Relaxed structures: MoCr5

In MoCr5, every Cr atom was replaced by Mn, Fe or W. Each began in the structure of MoCr5, and the atoms and the lattice relaxed within its symmetry.

MoCr5 (C2/m), relaxed in r2SCAN:
{"group": "C2/m", "cell": {"a": 9.137, "b": 2.896, "c": 5.788, "beta": 108.34}, "sites": [["Cr", "2c", 0, 0, 0.5], ["Cr", "4i", 0.1674, 0.5, 0.8266], ["Cr", "4i", 0.1712, 0.5, 0.3413], ["Mo", "2a", 0, 0, 0]]}

MoCr5 (C2/m), relaxed in HSE06:
{"group": "C2/m", "cell": {"a": 9.078, "b": 2.88, "c": 5.756, "beta": 108.29}, "sites": [["Cr", "2c", 0, 0, 0.5], ["Cr", "4i", 0.1679, 0.5, 0.8261], ["Cr", "4i", 0.1715, 0.5, 0.3417], ["Mo", "2a", 0, 0, 0]]}

MoCr5 (C2/m), relaxed in HSEsol:
{"group": "C2/m", "cell": {"a": 9.01, "b": 2.858, "c": 5.713, "beta": 108.31}, "sites": [["Cr", "2c", 0, 0, 0.5], ["Cr", "4i", 0.1678, 0.5, 0.8259], ["Cr", "4i", 0.1717, 0.5, 0.342], ["Mo", "2a", 0, 0, 0]]}

MoMn5 (C2/m), spin-polarized, relaxed in PBEsol (doubtful):
{"group": "C2/m", "cell": {"a": 8.681, "b": 3.026, "c": 5.501, "beta": 107.95}, "sites": [["Mn", "2c", 0, 0, 0.5], ["Mn", "4i", 0.1692, 0.5, 0.8242], ["Mn", "4i", 0.1723, 0.5, 0.3473], ["Mo", "2a", 0, 0, 0]]}

MoFe5 (C2/m), spin-polarized, relaxed in r2SCAN (doubtful):
{"group": "C2/m", "cell": {"a": 9.142, "b": 2.9, "c": 5.841, "beta": 108.61}, "sites": [["Fe", "2c", 0, 0, 0.5], ["Fe", "4i", 0.1689, 0.5, 0.341], ["Fe", "4i", 0.17, 0.5, 0.828], ["Mo", "2a", 0, 0, 0]]}

MoW5 (C2/m), relaxed in PBEsol:
{"group": "C2/m", "cell": {"a": 9.967, "b": 3.151, "c": 6.295, "beta": 108.4}, "sites": [["Mo", "2a", 0, 0, 0], ["W", "2c", 0, 0, 0.5], ["W", "4i", 0.1665, 0.5, 0.8337], ["W", "4i", 0.1668, 0.5, 0.333]]}

MoW5 (C2/m), relaxed in HSEsol:
{"group": "C2/m", "cell": {"a": 9.92, "b": 3.142, "c": 6.286, "beta": 108.46}, "sites": [["Mo", "2a", 0, 0, 0], ["W", "2c", 0, 0, 0.5], ["W", "4i", 0.1662, 0.5, 0.8338], ["W", "4i", 0.1666, 0.5, 0.3326]]}

MoFe5 (C2/m), held on the lattice of MoCr5, spin-polarized, relaxed in PBEsol:
{"group": "C2/m", "cell": {"a": 9.083, "b": 2.88, "c": 5.758, "beta": 108.37}, "sites": [["Fe", "2c", 0, 0, 0.5], ["Fe", "4i", 0.1678, 0.5, 0.3415], ["Fe", "4i", 0.1701, 0.5, 0.8276], ["Mo", "2a", 0, 0, 0]]}

MoFe5 (C2/m), held on the lattice of MoCr5, spin-polarized, relaxed in r2SCAN (doubtful):
{"group": "C2/m", "cell": {"a": 9.137, "b": 2.896, "c": 5.788, "beta": 108.35}, "sites": [["Fe", "2c", 0, 0, 0.5], ["Fe", "4i", 0.1688, 0.5, 0.3411], ["Fe", "4i", 0.1702, 0.5, 0.8281], ["Mo", "2a", 0, 0, 0]]}
